Computed properties of Ba6Pt5O15 (R32)

Ba6Pt5O15 was modelled from Ba6Ni5O15 (R32) by replacing Ni by Pt.

How was it computed?
We optimised the atoms and lattice with plane-wave r2SCAN in our DFT code, keeping the symmetry. We then ran the hybrid HSE06 (VASP) on the result. For comparison we relaxed it with PBEsol (our DFT code).

Computing times, on virtual CPUs of a shared AMD EPYC server
Method | k-points | One run
r2SCAN (our DFT code) | 3×3×3 | 85 s on 1 CPU
r2SCAN (GPAW) | 3×3×3 | not given
PBEsol (our DFT code) | 3×3×3 | 60 s on 1 CPU
r2SCAN (our DFT code, second run) | 3×3×3 | 52 s on 1 CPU
HSE06 (VASP) | 2×2×2 | not given
HSE12s (VASP) | 2×2×2 | not given
One run is the wall time to compute the 26-atom cell from scratch, at fixed geometry with those k-points, plus any analysis of its bands, orbitals and charges, which differs between methods.

A machine-learned potential finds that this structure, once disturbed, distorts and gains at least 43 meV per atom. Spin-orbit coupling is left out of the properties listed below, though the crystal holds Pt. A review of the runs doubts the band gap from r2SCAN (our DFT code), PBEsol (our DFT code), r2SCAN (our DFT code, second run), HSE06 (our DFT code), HSE06 (VASP) and HSE12s (VASP), as a missing or small moment may come from starting with too little spin, or none.

Where are the atoms?
data_Ba6Pt5O15
_symmetry_space_group_name_H-M 'R32'
_symmetry_Int_Tables_number 155
_cell_length_a 9.905
_cell_length_b 9.905
_cell_length_c 14.383
_cell_angle_alpha 90
_cell_angle_beta 90
_cell_angle_gamma 120
loop_
_atom_site_label
_atom_site_fract_x
_atom_site_fract_y
_atom_site_fract_z
O1 0 0.849 0.5
O2 0.1555 0.0038 0.3101
O3 0.1528 0.1557 0.1242
Pt1 0 0 0
Pt2 0 0 0.2109
Pt3 0 0 0.4043
Ba1 0 0.6584 0
Ba2 0 0.3394 0.5

What does the calculation predict?
Method | Band gap (eV) | Formation energy (eV/atom) | Volume per atom (Å³) | Highest TO phonon at Γ (cm⁻¹)
r2SCAN | 0.00 | −1.752 | 15.67 | n/a
HSE06 | 1.16 | n/a | n/a | n/a
PBEsol | 0.00 | −1.645 | 15.28 | 625

It has no band gap in r2SCAN. VdW-DF2 in the program VASP disagrees on the volume per atom, giving 17.06 Å³. The hybrid HSE12s in our DFT code has no result, as its electronic state failed the program's own checks. The hybrid HSE06 in our DFT code has no result, as its electronic state failed the program's own checks.

What is known of its stability?
At 0 K, PBEsol finds it unstable, with imaginary vibration at the zone centre (down to 258i cm⁻¹).